Computed properties of LiAgTlAlS4 (I-4)

This crystal was modelled from Ag2TlAlS4 (I-4) by replacing 50% of the Ag by Cu in an ordered pattern, then replacing Cu by Li.

VASP relaxed the cell in HSE06, with PBE PAW potentials (Li_sv, Al, S, Ag, Tl_d), a 520 eV cutoff, Gaussian smearing of 0.02 eV, 25% exact exchange screened at 0.2 1/Å, and energies, forces and stresses corrected to twice the k-points along each axis by r2SCAN's change. A copy was also relaxed with r2SCAN (VASP) and the machine-learned potential PET-OMat-S.

Computing times, on virtual CPUs of a shared Intel Xeon server
Method | k-points | One run
HSE06 (VASP) | 3×3×3 | 4 min on 4 CPUs
r2SCAN (VASP) | 6×6×6 | 4.5 min on 4 CPUs
mBJ (VASP) | 6×6×6 | 4.4 min on 1 CPU
LMBJ (VASP) | 6×6×6 | 5.6 min on 1 CPU
HSEsol (VASP) | 3×3×3 | 2 min on 4 CPUs
PET-OMat-S | n/a | under 1 s on 1 CPU
One run is the wall time to compute the 8-atom cell from scratch, at fixed geometry with those k-points, plus any analysis of its bands, orbitals and charges, which differs between methods. Semilocal runs correct the energies, forces and stresses of HSE06 (VASP) for a coarse k-mesh, and a single run's time leaves them out.

Spin-orbit coupling is left out of the properties listed below, though the crystal holds Tl. The formation energy's elemental references include the S8 molecule. The HSE06 k-mesh is coarse, which can put its gap about 0.05 eV off.

The crystal is tetragonal (I-4). Its primitive cell in POSCAR format:
LiAgTlAlS4
1.0
-2.8698 2.8698 5.458
2.8698 -2.8698 5.458
2.8698 2.8698 -5.458
Al S Li Ag Tl
1 4 1 1 1
Direct
0.75 0.25 0.5
0.411 0.8958 0.0463
0.1042 0.1505 0.5152
0.8495 0.3648 0.9537
0.6352 0.589 0.4848
0.5 0.5 0
0.25 0.75 0.5
0 0 0

At 0 K, PET-OMat-S finds no imaginary vibration in a supercell of 64 atoms.

Property | Method and value
Band gap (eV) | HSE06 gives 2.27, r2SCAN gives 1.44
Formation energy (eV/atom) | HSE06 gives −0.804, r2SCAN gives −0.855, PET-OMat-S gives −0.716
Volume per atom (Å³) | HSE06 gives 22.48, r2SCAN gives 22.41, PET-OMat-S gives 22.97
Bulk modulus (GPa) | PET-OMat-S gives 44

In HSE06 the gap is nearly direct; the conduction edge is mainly S p, Tl s and S s.